Relaxed structures: Zr2TiPtSe8

Hydrostatic pressure was applied to Zr2TiPtSe8. The atoms and the lattice relaxed at each pressure.

Zr2TiPtSe8 (P2/m), unstable to distortion according to a learned potential, relaxed in rev-vdW-DF2 (VASP):
{"group": "P2/m", "cell": {"a": 6.236, "b": 3.706, "c": 12.077, "beta": 91.19}, "sites": [["Pt", "1a", 0, 0, 0], ["Se", "2m", 0.3199, 0, 0.3659], ["Se", "2m", 0.3202, 0, 0.8663], ["Se", "2n", 0.1471, 0.5, 0.1259], ["Se", "2n", 0.1577, 0.5, 0.6264], ["Ti", "1c", 0, 0, 0.5], ["Zr", "1e", 0.5, 0.5, 0], ["Zr", "1h", 0.5, 0.5, 0.5]]}

Zr2TiPtSe8 (P2/m), at 1 GPa, relaxed in r2SCAN+D3(BJ) (VASP):
{"group": "P2/m", "cell": {"a": 6.25, "b": 3.696, "c": 11.912, "beta": 91.03}, "sites": [["Pt", "1a", 0, 0, 0], ["Se", "2m", 0.3188, 0, 0.8672], ["Se", "2m", 0.3199, 0, 0.3665], ["Se", "2n", 0.1463, 0.5, 0.1248], ["Se", "2n", 0.1574, 0.5, 0.6261], ["Ti", "1c", 0, 0, 0.5], ["Zr", "1e", 0.5, 0.5, 0], ["Zr", "1h", 0.5, 0.5, 0.5]]}

Zr2TiPtSe8 (P2/m), at 1 GPa, relaxed in rev-vdW-DF2 (VASP):
{"group": "P2/m", "cell": {"a": 6.2, "b": 3.689, "c": 11.848, "beta": 91.2}, "sites": [["Pt", "1a", 0, 0, 0], ["Se", "2m", 0.3202, 0, 0.3626], ["Se", "2m", 0.321, 0, 0.8633], ["Se", "2n", 0.1475, 0.5, 0.1288], ["Se", "2n", 0.1575, 0.5, 0.6286], ["Ti", "1c", 0, 0, 0.5], ["Zr", "1e", 0.5, 0.5, 0], ["Zr", "1h", 0.5, 0.5, 0.5]]}

Zr2TiPtSe8 (P2/m), at 2 GPa, relaxed in r2SCAN+D3(BJ) (VASP):
{"group": "P2/m", "cell": {"a": 6.218, "b": 3.681, "c": 11.739, "beta": 91.09}, "sites": [["Pt", "1a", 0, 0, 0], ["Se", "2m", 0.3191, 0, 0.8649], ["Se", "2m", 0.32, 0, 0.364], ["Se", "2n", 0.1467, 0.5, 0.127], ["Se", "2n", 0.1574, 0.5, 0.6278], ["Ti", "1c", 0, 0, 0.5], ["Zr", "1e", 0.5, 0.5, 0], ["Zr", "1h", 0.5, 0.5, 0.5]]}

Zr2TiPtSe8 (P2/m), at 2 GPa, relaxed in rev-vdW-DF2 (VASP):
{"group": "P2/m", "cell": {"a": 6.164, "b": 3.673, "c": 11.698, "beta": 91.24}, "sites": [["Pt", "1a", 0, 0, 0], ["Se", "2m", 0.3203, 0, 0.3603], ["Se", "2m", 0.3216, 0, 0.8611], ["Se", "2n", 0.1479, 0.5, 0.1309], ["Se", "2n", 0.1574, 0.5, 0.6302], ["Ti", "1c", 0, 0, 0.5], ["Zr", "1e", 0.5, 0.5, 0], ["Zr", "1h", 0.5, 0.5, 0.5]]}

Zr2TiPtSe8 (P2/m), at 3 GPa, relaxed in r2SCAN+D3(BJ) (VASP):
{"group": "P2/m", "cell": {"a": 6.187, "b": 3.668, "c": 11.607, "beta": 91.13}, "sites": [["Pt", "1a", 0, 0, 0], ["Se", "2m", 0.3196, 0, 0.8631], ["Se", "2m", 0.3201, 0, 0.362], ["Se", "2n", 0.147, 0.5, 0.1288], ["Se", "2n", 0.1574, 0.5, 0.6291], ["Ti", "1c", 0, 0, 0.5], ["Zr", "1e", 0.5, 0.5, 0], ["Zr", "1h", 0.5, 0.5, 0.5]]}

Zr2TiPtSe8 (P2/m), at 3 GPa, relaxed in rev-vdW-DF2 (VASP):
{"group": "P2/m", "cell": {"a": 6.13, "b": 3.658, "c": 11.586, "beta": 91.27}, "sites": [["Pt", "1a", 0, 0, 0], ["Se", "2m", 0.3204, 0, 0.3584], ["Se", "2m", 0.3222, 0, 0.8594], ["Se", "2n", 0.1483, 0.5, 0.1327], ["Se", "2n", 0.1574, 0.5, 0.6315], ["Ti", "1c", 0, 0, 0.5], ["Zr", "1e", 0.5, 0.5, 0], ["Zr", "1h", 0.5, 0.5, 0.5]]}

Zr2TiPtSe8 (P2/m), at 4 GPa, relaxed in r2SCAN+D3(BJ) (VASP):
{"group": "P2/m", "cell": {"a": 6.157, "b": 3.654, "c": 11.501, "beta": 91.17}, "sites": [["Pt", "1a", 0, 0, 0], ["Se", "2m", 0.32, 0, 0.8616], ["Se", "2m", 0.3202, 0, 0.3603], ["Se", "2n", 0.1473, 0.5, 0.1303], ["Se", "2n", 0.1573, 0.5, 0.6302], ["Ti", "1c", 0, 0, 0.5], ["Zr", "1e", 0.5, 0.5, 0], ["Zr", "1h", 0.5, 0.5, 0.5]]}

Zr2TiPtSe8 (P2/m), at 4 GPa, relaxed in rev-vdW-DF2 (VASP):
{"group": "P2/m", "cell": {"a": 6.096, "b": 3.643, "c": 11.497, "beta": 91.3}, "sites": [["Pt", "1a", 0, 0, 0], ["Se", "2m", 0.3205, 0, 0.3569], ["Se", "2m", 0.3228, 0, 0.8579], ["Se", "2n", 0.1486, 0.5, 0.1342], ["Se", "2n", 0.1573, 0.5, 0.6325], ["Ti", "1c", 0, 0, 0.5], ["Zr", "1e", 0.5, 0.5, 0], ["Zr", "1h", 0.5, 0.5, 0.5]]}
